Computed properties of Zr2SiN4 (Imma)

This crystal was derived from Ge2SiN4 (Imma; itself made from Ge3N4 by substitution) by replacing Ge by Zr.

Method
VASP relaxed the cell in PBEsol, with PBE PAW potentials (N, Si, Zr_sv), a 520 eV cutoff, Gaussian smearing of 0.1 eV. A copy was also relaxed with the machine-learned potential MACE-MPA-0.

Computing times, on virtual CPUs of a shared server
Method | k-points | One run
PBEsol (VASP) | 8×8×8 | 4.1 min on 8 CPUs
MACE-MPA-0 | n/a | under 1 s on 1 CPU
One run is the wall time to compute the 14-atom cell from scratch, at fixed geometry with those k-points, plus any analysis of its bands, orbitals and charges, which differs between methods.

A machine-learned potential finds that this structure, once disturbed, distorts and gains at least 111 meV per atom.

Structure
data_Zr2SiN4
_symmetry_space_group_name_H-M 'Imma'
_symmetry_Int_Tables_number 74
_cell_length_a 5.861
_cell_length_b 6.323
_cell_length_c 8.837
_cell_angle_alpha 90
_cell_angle_beta 90
_cell_angle_gamma 90
loop_
_atom_site_label
_atom_site_fract_x
_atom_site_fract_y
_atom_site_fract_z
N1 0 0.0458 0.2529
N2 0.2532 0.25 0.0212
Si1 0.25 0.25 0.25
Zr1 0 0 0.5
Zr2 0 0.75 0.1298

Si has 6 N at 1.95 to 2.02 Å.

Properties
Property | Method and value
Band gap (eV) | PBEsol gives 0.70
Formation energy (eV/atom) | PBEsol gives −1.246, MACE-MPA-0 gives −1.116
Volume per atom (Å³) | PBEsol gives 11.70, MACE-MPA-0 gives 11.99
Bulk modulus (GPa) | MACE-MPA-0 gives 182
Harmonic-mean electron mass (m_e) | PBEsol gives 0.359
Harmonic-mean hole mass (m_e) | PBEsol gives 0.57

In PBEsol the gap is indirect; the valence edge is mainly N p; the conduction edge is mainly Zr d.

Stability
At 0 K, MACE-MPA-0 finds no imaginary vibration at the zone centre.